Relaxed structures from a DFT study of interstitial Ru in BaTiO3 (P4mm)

They can include metastable forms and reference structures, such as a clean host or a free molecule. Learned potentials proposed many of the starting structures, and made any amorphous part.

A periodic cell (Ba26O78RuTi26, charge +3, atomic moments summing to 2.8 μB), relaxed in r2SCAN:
131
Lattice="11.9159 3.972 0 0 11.9159 -4.1134 3.972 0 12.3402" pbc="T T T"
Ti 2.098 9.819 -2.152
Ti 9.946 9.899 -2.16
Ti 9.82 13.786 -2.168
Ti 6 9.945 -2.145
O 1.973 7.966 -1.989
O 5.945 7.969 -1.994
O 11.913 9.943 -1.998
O 3.949 9.954 -1.992
O 7.938 9.961 -2.003
O 5.948 11.935 -1.993
O 9.938 11.938 -1.993
O 7.953 13.909 -2.004
O 11.906 13.955 -1.956
O 1.933 11.921 -1.947
Ba 3.995 3.994 -0.061
Ba 7.941 3.977 -0.06
Ba 3.985 7.938 -0.007
Ba 11.912 7.942 -0.048
Ba 7.915 7.963 -0.047
Ba 3.959 11.916 0.021
Ba 7.914 11.904 -0.003
Ba 11.912 11.94 0.003
O 1.984 1.989 0.137
O 5.954 1.984 0.126
O 1.979 5.955 0.123
O 5.963 5.951 0.112
O 9.936 5.955 0.116
O 5.947 9.93 0.115
O 9.932 9.932 0.114
O 1.98 9.928 0.172
O 9.922 13.898 0.17
Ti 9.81 6.067 1.939
Ti 9.919 9.96 1.947
Ti 5.954 1.986 1.956
Ti 2.093 2.104 1.952
Ti 5.901 5.949 1.951
Ti 1.954 5.989 1.955
Ti 2.028 9.885 2.018
Ti 5.967 9.915 1.959
Ti 9.875 13.873 2.015
O 3.962 1.98 2.116
O 1.977 3.954 2.117
O 5.964 3.957 2.11
Ru 11.915 3.974 2.111
O 3.979 5.927 2.098
O 7.965 5.934 2.103
O 2.001 7.908 2.12
O 5.967 7.917 2.094
O 9.942 7.92 2.108
O 3.98 9.894 2.126
O 7.951 9.906 2.093
O 11.919 9.914 2.104
O 5.946 11.906 2.102
O 9.912 11.881 2.122
O 7.93 13.873 2.121
O 9.979 3.971 2.152
O 11.919 5.909 2.151
O 2.041 11.913 2.21
O 11.91 13.83 2.2
Ba 3.981 11.912 4.039
Ba 3.99 3.981 4.109
Ba 7.961 3.975 4.121
Ba 3.987 7.913 4.087
Ba 7.94 7.933 4.083
Ba 11.913 7.929 4.122
Ba 7.932 11.895 4.083
Ba 11.897 11.888 4.093
O 5.959 1.99 4.229
O 5.968 5.951 4.221
O 5.985 9.898 4.177
O 9.925 9.914 4.227
O 13.902 9.916 4.226
O 13.893 13.848 4.193
O 9.905 13.876 4.238
O 1.985 1.993 4.288
O 9.931 5.957 4.284
Ba 11.917 3.976 4.798
Ti 5.993 9.87 6.001
Ti 13.859 13.841 6.009
Ti 5.963 1.985 6.067
Ti 5.952 5.946 6.059
Ti 9.88 6.026 6.127
Ti 13.95 6.023 6.133
O 3.979 9.867 6.122
Ti 9.924 9.941 6.059
Ti 13.897 9.928 6.058
O 6.017 11.935 6.117
Ti 9.913 13.898 6.063
O 3.983 2.012 6.241
O 5.972 3.985 6.212
O 3.978 5.977 6.216
O 7.931 5.979 6.241
O 5.974 7.952 6.205
O 9.906 7.958 6.242
O 13.921 7.971 6.239
O 7.939 9.922 6.207
O 11.91 9.923 6.217
O 9.911 11.913 6.224
O 13.885 11.913 6.215
O 11.915 13.884 6.206
O 9.867 3.953 6.319
O 11.905 6.025 6.318
Ba 3.97 11.917 7.602
Ba 3.982 3.997 8.19
Ba 7.955 3.995 8.199
Ba 3.973 7.949 8.17
Ba 7.95 7.947 8.191
Ba 11.895 7.974 8.2
Ba 7.929 11.914 8.169
Ba 11.892 11.895 8.165
O 5.987 2.021 8.294
Ba 11.896 3.975 8.279
O 13.894 6.014 8.313
O 5.953 5.977 8.354
O 9.908 5.987 8.356
O 5.947 9.94 8.366
O 9.914 9.948 8.36
O 13.904 9.949 8.354
O 13.904 13.905 8.353
Ti 5.995 2.009 10.109
Ti 13.86 5.995 10.128
O 3.982 2.062 10.24
O 13.843 3.982 10.231
Ti 5.956 5.925 10.183
Ti 9.91 5.978 10.186
O 7.945 2.013 10.328
O 5.97 3.993 10.323
O 9.941 3.981 10.332
O 7.938 5.981 10.344
O 11.919 5.992 10.32
O 13.888 7.97 10.331

A periodic cell (Ba12O36RuTi12, charge +4, net moment 4 μB), relaxed in HSE06:
61
Lattice="-3.972 -7.944 -4.1134 3.972 -7.944 4.1134 -7.944 3.972 4.1134" pbc="T T T"
Ti -6.098 -5.813 -2.187
O -1.993 -11.893 -2.025
O -3.956 -9.826 -1.981
O -5.855 -7.931 -1.964
Ru -3.961 -7.934 -2.017
O -2.069 -7.932 -1.952
O -7.921 -5.96 -2.019
O -2.001 -3.972 -2.018
O -3.963 -6.042 -1.94
Ba -7.97 -3.938 -0.056
Ba -3.974 -11.851 -0.027
Ba -7.897 -7.934 -0.048
Ba -3.981 -3.996 -0.03
O -5.92 -9.888 0.122
O -9.92 -5.941 0.147
O -5.938 -1.989 0.143
O -1.97 -13.891 0.161
O -1.986 -9.908 0.187
O -5.955 -5.942 0.18
O -1.978 -5.94 0.186
O -1.97 -1.969 0.15
Ba -3.96 -7.881 0.621
Ti -5.963 -9.898 1.911
Ti -9.783 -6.084 1.915
Ti -2.116 -2.106 1.924
Ti -5.957 -1.931 1.914
Ti -9.797 -1.836 1.931
Ti -1.949 -9.928 1.967
Ti -1.875 -5.934 1.98
Ti -5.95 -5.834 1.974
O -1.962 -11.919 2.126
O 0.016 -9.946 2.115
O -7.966 -5.937 2.12
O 0.017 -5.912 2.098
O -5.977 -3.951 2.124
O -1.953 -3.933 2.117
O -7.954 -1.967 2.094
O -3.952 -1.976 2.097
O -5.937 0.001 2.074
O -3.952 -9.935 2.154
O -5.98 -7.983 2.156
O -1.935 -7.921 2.169
O -3.997 -5.911 2.177
Ba -7.937 -7.972 4.044
Ba 0.027 -7.932 4.049
Ba -3.984 -3.971 4.031
Ba -7.925 0.059 4.045
Ba -3.959 -7.905 4.098
Ba -7.97 -3.948 4.081
O -6.014 -5.96 4.216
O -1.936 -5.944 4.198
O -5.979 -1.94 4.201
O -5.983 -9.945 4.285
Ti -1.997 -5.968 5.973
Ti -6.041 -5.943 5.982
Ti -5.975 -1.97 5.965
O -3.953 -5.98 6.124
O -5.997 -3.962 6.128
O -3.995 -1.973 6.142
O -1.963 -3.988 6.16
Ba -3.984 -3.985 7.651

A periodic cell (Ba12O36RuTi12, charge +3, net moment 3 μB), relaxed in HSE06:
61
Lattice="-3.972 -7.944 -4.1134 3.972 -7.944 4.1134 -7.944 3.972 4.1134" pbc="T T T"
Ti -6.075 -5.857 -2.211
O -1.995 -11.895 -2.04
O -3.953 -9.869 -1.998
Ru -3.964 -7.95 -2.011
O -5.887 -7.948 -1.983
O -2.045 -7.944 -1.968
O -7.913 -5.976 -2.023
O -3.967 -6.031 -1.955
O -2.006 -3.998 -2.03
Ba -7.968 -3.97 -0.058
Ba -3.972 -11.848 -0.025
Ba -0.059 -7.934 -0.031
Ba -3.981 -4.04 -0.024
O -1.986 -13.891 0.133
O -5.917 -9.896 0.142
O -9.909 -5.968 0.113
O -5.934 -2.02 0.149
O -1.985 -2.003 0.128
O -1.981 -9.934 0.216
O -5.962 -5.953 0.211
O -1.975 -5.946 0.213
Ba -3.95 -7.907 0.686
Ti -5.977 -9.929 1.922
Ti -9.818 -6.072 1.885
Ti -2.094 -2.095 1.908
Ti -5.963 -1.983 1.924
Ti -9.831 -1.883 1.903
O -5.918 -11.928 2.036
Ti -1.955 -9.96 1.99
O 1.913 -7.945 1.989
Ti -5.976 -5.883 1.992
Ti -1.898 -5.935 2
O -1.961 -11.949 2.135
O 0.018 -9.98 2.127
O -7.978 -5.943 2.12
O 0.025 -5.908 2.104
O -5.985 -3.953 2.146
O -1.95 -3.937 2.13
O -7.962 -1.978 2.083
O -3.947 -1.997 2.099
O -5.931 -0.008 2.067
O -3.945 -9.965 2.186
O -5.996 -7.964 2.183
O -1.906 -7.937 2.2
O -3.98 -5.892 2.207
Ba -7.96 -7.985 4.039
Ba -3.984 -3.976 4.04
Ba -7.944 0.038 4.034
Ba 0.031 -7.954 4.054
Ba -3.957 -7.928 4.104
Ba -3.914 -0.01 4.06
O -6.029 -5.978 4.216
O -1.923 -5.956 4.203
O -5.992 -1.944 4.192
O -5.98 -9.951 4.256
Ti -6.052 -5.974 5.984
Ti -1.987 -6.007 5.98
Ti -6.002 -1.974 5.963
O -3.951 -6.025 6.102
O -3.991 -1.96 6.126
Ba -4.004 -4.001 7.592

A periodic cell (Ba12O36RuTi12, charge +2, net moment 2 μB), relaxed in HSE06:
61
Lattice="-3.972 -7.944 -4.1134 3.972 -7.944 4.1134 -7.944 3.972 4.1134" pbc="T T T"
Ti -6.046 -5.884 -2.204
O -1.972 -11.902 -2.029
O -3.949 -9.964 -2.004
O -5.985 -7.948 -1.992
Ru -3.966 -7.948 -2.028
O -1.947 -7.938 -1.984
O -7.922 -5.956 -2.02
O -3.96 -5.931 -1.974
O -1.982 -3.984 -2.021
Ba -3.974 -11.867 -0.038
Ba -0.041 -7.937 -0.032
Ba -7.97 -3.966 -0.049
Ba -3.984 -4.019 -0.029
O -1.987 -13.889 0.131
O -5.929 -9.906 0.145
O -9.908 -5.967 0.113
O -5.942 -2.01 0.147
O -1.987 -2.001 0.125
O -1.981 -9.934 0.2
O -5.963 -5.955 0.196
O -1.975 -5.948 0.199
Ba -3.962 -7.916 0.506
Ti -5.975 -9.936 1.928
Ti -9.858 -6.045 1.893
Ti -2.072 -2.062 1.914
Ti -5.972 -1.99 1.929
Ti -9.863 -1.914 1.906
Ti -1.958 -9.955 1.979
O 1.953 -7.943 2.032
Ti -5.998 -5.909 1.982
Ti -1.936 -5.931 1.989
O -5.935 -11.921 2.06
O -1.983 -11.938 2.13
O 0.017 -9.963 2.122
O -7.962 -5.96 2.118
O 0.024 -5.926 2.105
O -5.977 -3.96 2.136
O -1.973 -3.949 2.126
O -7.949 -1.969 2.09
O -3.952 -2.003 2.102
O -5.932 0.001 2.079
O -3.954 -9.941 2.157
O -5.97 -7.951 2.156
O -1.945 -7.942 2.169
O -3.961 -5.934 2.172
Ba -3.986 -3.981 4.039
Ba -7.941 0.031 4.049
Ba -7.95 -7.981 4.056
Ba 0.024 -7.951 4.058
Ba -3.963 -7.933 4.107
Ba -3.937 -0.01 4.061
O -5.966 -9.938 4.245
O -6.005 -5.97 4.223
O -1.938 -5.956 4.216
O -5.979 -1.958 4.207
Ti -6.025 -5.982 5.999
Ti -1.978 -6.002 5.998
Ti -6.002 -1.978 5.985
O -3.957 -5.987 6.138
O -3.978 -1.979 6.159
Ba -3.989 -3.995 7.741

A periodic cell (Ba12O36RuTi12, charge +1, net moment 1 μB), relaxed in HSE06:
61
Lattice="-3.972 -7.944 -4.1134 3.972 -7.944 4.1134 -7.944 3.972 4.1134" pbc="T T T"
Ti -5.977 -5.943 -2.189
O -1.968 -11.914 -2.024
Ru -3.946 -7.943 -2.048
O -7.932 -5.949 -2.016
O -3.969 -5.866 -1.98
O -1.975 -3.968 -2.023
Ba -7.955 -3.973 -0.06
Ba -3.959 -11.892 -0.021
Ba -0.027 -7.934 -0.012
Ba -3.973 -3.993 -0.007
O -1.97 -13.908 0.141
O -5.916 -9.897 0.135
O -9.935 -5.949 0.122
O -5.939 -2.008 0.144
O -1.973 -1.982 0.135
O -1.992 -9.923 0.187
O -5.95 -5.965 0.187
O -1.987 -5.96 0.185
Ba -3.957 -7.914 0.505
Ti -5.974 -9.935 1.923
Ti -9.936 -5.973 1.906
Ti -9.931 -1.99 1.916
Ti -5.98 -1.99 1.936
Ti -2.019 -2 1.93
Ti -1.96 -9.97 1.98
O 1.952 -7.939 2.027
Ti -6.03 -5.918 1.984
Ti -1.96 -5.912 1.99
O -5.933 -11.916 2.052
O -1.992 -11.924 2.128
O 0.016 -9.964 2.117
O -7.944 -5.974 2.112
O 0.025 -5.927 2.104
O -9.814 -3.973 2.121
O -5.978 -3.967 2.131
O -1.982 -3.966 2.125
O 0.013 -2.077 2.11
O -7.934 -1.958 2.09
O -3.956 -2.007 2.107
O -5.927 0.01 2.083
O -2.056 0 2.125
O -3.962 -9.941 2.163
O -5.966 -7.959 2.162
O -1.946 -7.949 2.174
O -3.953 -5.936 2.179
Ba -7.961 -7.968 4.044
Ba 0.02 -7.957 4.048
Ba -3.983 -3.973 4.033
Ba -7.959 0.018 4.034
Ba -3.97 -7.948 4.117
Ba -3.964 0.002 4.077
O -5.987 -9.957 4.25
O -6.002 -5.973 4.214
O -1.932 -5.958 4.212
O -5.98 -1.954 4.202
Ti -6.008 -6.008 5.997
Ti -1.95 -5.998 5.998
Ti -6.006 -1.952 5.987
O -3.957 -5.989 6.131
O -3.968 -1.975 6.15
Ba -3.999 -3.996 7.725

A periodic cell (Ba12O36RuTi12), relaxed in HSE06:
61
Lattice="-3.972 -7.944 -4.1134 3.972 -7.944 4.1134 -7.944 3.972 4.1134" pbc="T T T"
Ti -5.929 -5.982 -2.193
O -1.976 -11.911 -2.03
Ru -3.961 -7.936 -2.036
O -7.944 -5.955 -2.018
O -3.969 -5.852 -1.98
O -1.985 -3.965 -2.033
Ba -7.949 -3.979 -0.063
Ba -3.949 -11.891 -0.012
Ba -0.033 -7.932 -0.006
Ba -3.965 -3.993 0.009
O -1.974 -13.9 0.132
O -5.92 -9.898 0.14
O -9.934 -5.955 0.103
O -5.936 -2.015 0.141
O -1.979 -1.992 0.128
O -1.981 -9.933 0.197
O -5.955 -5.959 0.192
O -1.978 -5.948 0.195
Ba -3.942 -7.917 0.548
Ti -5.966 -9.935 1.93
Ti -9.968 -5.945 1.893
Ti -9.961 -2.024 1.902
Ti -5.975 -1.993 1.941
Ti -1.985 -1.972 1.929
O -5.921 -11.918 2.032
Ti -1.942 -9.989 1.993
O 1.924 -7.931 2.007
Ti -6.039 -5.918 1.991
Ti -1.956 -5.899 2.003
O -1.989 -11.922 2.134
O 0.014 -9.973 2.125
O -7.945 -5.965 2.108
O 0.026 -5.914 2.109
O -9.82 -3.975 2.119
O -5.981 -3.966 2.138
O -1.976 -3.963 2.134
O 0.007 -2.078 2.113
O -7.931 -1.964 2.084
O -3.966 -2.009 2.111
O -5.929 0.007 2.08
O -2.078 -0.001 2.123
O -3.968 -9.96 2.179
O -5.984 -7.956 2.175
O -1.918 -7.945 2.195
O -3.95 -5.907 2.199
Ba -7.967 -7.966 4.036
Ba 0.028 -7.961 4.044
Ba -3.979 -3.965 4.039
Ba -7.964 0.014 4.022
Ba -3.967 -7.954 4.115
Ba -3.965 0.003 4.084
O -5.986 -9.957 4.23
O -6.014 -5.975 4.206
O -1.924 -5.958 4.212
O -5.989 -1.945 4.194
Ti -5.995 -6.024 5.992
Ti -1.923 -5.999 6.002
Ti -6.007 -1.944 5.985
O -3.974 -6.014 6.11
O -3.975 -1.956 6.131
Ba -3.999 -3.995 7.692

A periodic cell (Ba12O36RuTi12, charge +4, net moment 4 μB), relaxed in DD-RSH-CAM:
61
Lattice="-3.972 -7.944 -4.1134 3.972 -7.944 4.1134 -7.944 3.972 4.1134" pbc="T T T"
Ti -6.102 -5.81 -2.187
O -1.99 -11.893 -2.031
O -3.953 -9.815 -1.983
O -5.844 -7.931 -1.966
Ru -3.959 -7.933 -2.012
O -2.077 -7.93 -1.956
O -7.921 -5.958 -2.023
O -2 -3.971 -2.024
O -3.961 -6.051 -1.942
Ba -7.896 -7.934 -0.05
Ba -7.973 -3.934 -0.062
Ba -3.972 -11.848 -0.027
Ba -0.03 -7.918 -0.032
Ba -3.981 -3.999 -0.028
O -5.924 -9.893 0.127
O -5.938 -1.99 0.149
O -1.973 -13.886 0.174
O -1.982 -9.912 0.2
O -9.914 -5.946 0.158
O -5.96 -5.938 0.192
O -1.974 -5.936 0.201
O -1.973 -1.974 0.163
Ba -3.959 -7.878 0.635
Ti -5.966 -9.9 1.906
Ti -9.78 -6.087 1.913
Ti -2.12 -2.109 1.927
Ti -5.957 -1.933 1.913
Ti -9.794 -1.831 1.928
Ti -1.947 -9.93 1.97
Ti -1.871 -5.93 1.986
Ti -5.957 -5.83 1.977
O -1.962 -11.921 2.127
O -3.953 -9.937 2.147
O 0.018 -9.947 2.111
O -5.983 -7.99 2.149
O -7.967 -5.936 2.121
O 0.021 -5.912 2.095
O -5.981 -3.949 2.122
O -1.951 -3.933 2.12
O -7.954 -1.962 2.091
O -3.951 -1.976 2.096
O -5.937 0.003 2.066
O -1.933 -7.92 2.167
O -4.003 -5.908 2.177
Ba -7.935 -7.977 4.037
Ba 0.028 -7.935 4.045
Ba -3.988 -3.975 4.029
Ba -7.924 0.063 4.04
Ba -3.957 -7.905 4.09
O -6.018 -5.961 4.217
O -1.933 -5.943 4.199
O -5.98 -1.939 4.204
O -5.978 -9.942 4.294
Ti -1.992 -5.971 5.966
Ti -6.045 -5.945 5.974
Ti -5.978 -1.968 5.959
O -3.949 -5.98 6.119
O -5.996 -3.963 6.124
O -3.995 -1.978 6.141
O -1.966 -3.989 6.158
Ba -3.987 -3.989 7.644

A periodic cell (Ba12O36RuTi12, charge +3, net moment 3 μB), relaxed in DD-RSH-CAM:
61
Lattice="-3.972 -7.944 -4.1134 3.972 -7.944 4.1134 -7.944 3.972 4.1134" pbc="T T T"
Ti -6.076 -5.854 -2.218
O -1.996 -11.895 -2.046
O -3.949 -9.865 -2.007
Ru -3.962 -7.95 -2.013
O -5.884 -7.947 -1.99
O -2.045 -7.943 -1.981
O -7.91 -5.979 -2.028
O -3.963 -6.033 -1.964
O -2.008 -3.998 -2.037
Ba -7.967 -3.97 -0.064
Ba -3.972 -11.843 -0.026
Ba -0.063 -7.932 -0.032
Ba -3.98 -4.044 -0.024
O -1.988 -13.887 0.139
O -9.904 -5.973 0.113
O -1.989 -2.008 0.137
O -5.92 -9.897 0.155
O -1.979 -9.935 0.235
O -5.965 -5.953 0.232
O -1.975 -5.944 0.235
O -5.933 -2.021 0.158
Ba -3.947 -7.902 0.688
Ti -5.98 -9.93 1.925
Ti -9.816 -6.077 1.874
Ti -2.098 -2.098 1.907
Ti -5.963 -1.984 1.926
Ti -9.828 -1.879 1.892
Ti -1.952 -9.964 1.998
Ti -5.981 -5.873 2.005
Ti -1.889 -5.929 2.011
O -1.96 -11.952 2.136
O 0.023 -9.979 2.125
O -7.984 -5.942 2.12
O 0.028 -5.91 2.104
O -5.99 -3.95 2.144
O -1.948 -3.935 2.133
O -7.964 -1.976 2.08
O -3.947 -1.993 2.097
O -5.929 -0.008 2.062
O -3.943 -9.962 2.184
O -5.995 -7.972 2.179
O -1.909 -7.936 2.202
O -3.988 -5.896 2.208
Ba -7.963 -7.984 4.032
Ba 0.032 -7.957 4.047
Ba -3.985 -3.976 4.027
Ba -7.948 0.037 4.029
Ba -3.956 -7.925 4.113
Ba -3.912 -0.011 4.061
O -6.032 -5.978 4.222
O -1.92 -5.955 4.205
O -5.993 -1.943 4.197
O -5.976 -9.947 4.255
Ti -6.059 -5.976 5.981
Ti -1.982 -6.009 5.976
Ti -6.006 -1.97 5.957
O -3.943 -6.019 6.1
O -6.025 -3.975 6.099
O -1.95 -3.988 6.149
O -3.996 -1.967 6.127
Ba -4.005 -4.005 7.592

A periodic cell (Ba12O36RuTi12, charge +2, net moment 2 μB), relaxed in DD-RSH-CAM:
61
Lattice="-3.972 -7.944 -4.1134 3.972 -7.944 4.1134 -7.944 3.972 4.1134" pbc="T T T"
Ti -6.05 -5.88 -2.207
O -1.976 -11.902 -2.036
O -3.944 -9.958 -2.009
O -5.978 -7.947 -1.995
Ru -3.964 -7.948 -2.032
O -1.952 -7.937 -1.992
O -7.922 -5.96 -2.023
O -3.957 -5.936 -1.98
O -1.985 -3.983 -2.03
Ba -7.967 -3.967 -0.056
Ba -3.971 -11.862 -0.036
Ba -0.049 -7.934 -0.034
Ba -3.981 -4.024 -0.03
O -1.987 -13.891 0.14
O -9.908 -5.969 0.119
O -1.987 -2.002 0.135
O -5.926 -9.904 0.155
O -1.981 -9.932 0.214
O -5.961 -5.957 0.211
O -1.977 -5.949 0.213
O -5.94 -2.012 0.156
Ba -3.957 -7.912 0.534
Ti -5.976 -9.936 1.927
Ti -9.854 -6.048 1.888
Ti -2.075 -2.065 1.912
Ti -5.972 -1.991 1.929
Ti -9.861 -1.911 1.901
Ti -1.959 -9.956 1.983
O 1.951 -7.943 2.026
Ti -6 -5.908 1.987
Ti -1.935 -5.93 1.992
O -5.937 -11.921 2.059
O -1.979 -11.939 2.13
O 0.019 -9.967 2.12
O -7.963 -5.958 2.117
O 0.027 -5.923 2.104
O -5.981 -3.96 2.135
O -1.97 -3.949 2.128
O -7.949 -1.967 2.086
O -3.952 -2.003 2.1
O -5.931 0.002 2.074
O -3.954 -9.941 2.16
O -5.971 -7.953 2.158
O -1.941 -7.943 2.173
O -3.961 -5.929 2.178
Ba -7.958 -7.981 4.046
Ba -3.987 -3.98 4.037
Ba -7.949 0.031 4.043
Ba 0.025 -7.955 4.053
Ba -3.96 -7.931 4.101
Ba -3.933 -0.012 4.06
O -6.009 -5.971 4.23
O -1.935 -5.955 4.22
O -5.982 -1.957 4.213
O -5.967 -9.938 4.252
Ti -6.029 -5.983 5.996
Ti -1.977 -6.002 5.992
Ti -6.004 -1.975 5.981
O -3.954 -5.989 6.133
O -3.978 -1.981 6.157
Ba -3.994 -3.998 7.718

A periodic cell (Ba12O36RuTi12, charge +1, net moment 1 μB), relaxed in DD-RSH-CAM:
61
Lattice="-3.972 -7.944 -4.1134 3.972 -7.944 4.1134 -7.944 3.972 4.1134" pbc="T T T"
Ti -5.979 -5.942 -2.191
O -1.968 -11.915 -2.029
Ru -3.948 -7.943 -2.049
O -7.932 -5.95 -2.018
O -3.967 -5.867 -1.985
O -1.976 -3.967 -2.028
Ba -7.956 -3.973 -0.062
Ba -3.958 -11.888 -0.024
Ba -0.033 -7.933 -0.016
Ba -3.973 -3.997 -0.009
O -5.918 -9.898 0.145
O -9.932 -5.951 0.131
O -1.974 -1.985 0.147
O -1.972 -13.906 0.151
O -1.99 -9.926 0.201
O -5.953 -5.964 0.201
O -1.986 -5.958 0.2
O -5.939 -2.01 0.153
Ba -3.955 -7.912 0.507
Ti -5.976 -9.936 1.921
Ti -9.934 -5.976 1.902
Ti -9.93 -1.987 1.911
Ti -5.98 -1.991 1.935
Ti -2.02 -2.001 1.929
Ti -1.958 -9.973 1.983
O 1.952 -7.939 2.025
Ti -6.034 -5.917 1.987
Ti -1.957 -5.91 1.993
O -5.935 -11.916 2.051
O -1.991 -11.925 2.129
O 0.019 -9.966 2.116
O -7.945 -5.972 2.113
O 0.029 -5.925 2.102
O -9.818 -3.972 2.115
O -5.979 -3.967 2.131
O -1.981 -3.964 2.127
O 0.017 -2.076 2.105
O -7.934 -1.958 2.087
O -3.955 -2.007 2.106
O -5.927 0.012 2.078
O -2.058 0 2.119
O -3.962 -9.942 2.16
O -5.966 -7.961 2.159
O -1.945 -7.949 2.174
O -3.95 -5.934 2.179
Ba -7.963 -7.97 4.04
Ba 0.021 -7.959 4.044
Ba -3.984 -3.973 4.03
Ba -7.96 0.02 4.029
Ba -3.969 -7.948 4.114
Ba -3.962 0.001 4.073
O -6.004 -5.974 4.218
O -1.93 -5.957 4.217
O -5.981 -1.953 4.207
O -5.985 -9.956 4.257
Ti -6.012 -6.009 5.99
Ti -1.949 -5.998 5.992
Ti -6.008 -1.951 5.981
O -3.956 -5.988 6.129
O -3.967 -1.977 6.15
Ba -4 -3.998 7.722

A periodic cell (Ba12O36RuTi12), relaxed in DD-RSH-CAM:
61
Lattice="-3.972 -7.944 -4.1134 3.972 -7.944 4.1134 -7.944 3.972 4.1134" pbc="T T T"
Ti -5.93 -5.982 -2.195
O -1.975 -11.912 -2.034
Ru -3.958 -7.935 -2.037
O -7.944 -5.956 -2.02
O -3.968 -5.851 -1.99
O -1.985 -3.963 -2.038
Ba -7.949 -3.98 -0.066
Ba -3.948 -11.886 -0.015
Ba -0.038 -7.931 -0.009
Ba -3.964 -3.998 0.007
O -1.976 -13.898 0.143
O -9.932 -5.957 0.111
O -5.935 -2.016 0.15
O -1.982 -1.995 0.141
O -5.921 -9.9 0.151
O -1.98 -9.936 0.213
O -5.957 -5.957 0.208
O -1.977 -5.946 0.211
Ba -3.941 -7.915 0.543
Ti -5.968 -9.935 1.929
Ti -9.968 -5.944 1.887
Ti -9.964 -2.025 1.894
Ti -5.976 -1.993 1.94
Ti -1.985 -1.972 1.929
O -5.923 -11.919 2.032
Ti -1.942 -9.991 1.996
O 1.924 -7.93 2.005
Ti -6.043 -5.917 1.995
Ti -1.953 -5.897 2.008
O -1.988 -11.922 2.135
O 0.017 -9.975 2.123
O -7.946 -5.964 2.109
O 0.029 -5.913 2.108
O -9.817 -3.974 2.109
O -5.982 -3.965 2.138
O -1.974 -3.962 2.136
O 0.011 -2.079 2.105
O -7.93 -1.963 2.081
O -3.965 -2.008 2.111
O -5.929 0.008 2.075
O -2.077 0 2.116
O -3.967 -9.961 2.177
O -5.984 -7.957 2.172
O -1.917 -7.945 2.195
O -3.946 -5.906 2.2
Ba -7.969 -7.967 4.031
Ba 0.03 -7.963 4.041
Ba -3.98 -3.965 4.037
Ba -7.967 0.015 4.017
Ba -3.966 -7.954 4.112
Ba -3.962 0.003 4.08
O -5.985 -9.956 4.235
O -6.016 -5.977 4.209
O -1.921 -5.958 4.217
O -5.99 -1.944 4.199
Ti -5.999 -6.026 5.986
Ti -1.923 -5.999 5.997
Ti -6.009 -1.942 5.979
O -3.974 -6.014 6.108
O -3.976 -1.958 6.131
Ba -4.001 -3.998 7.694
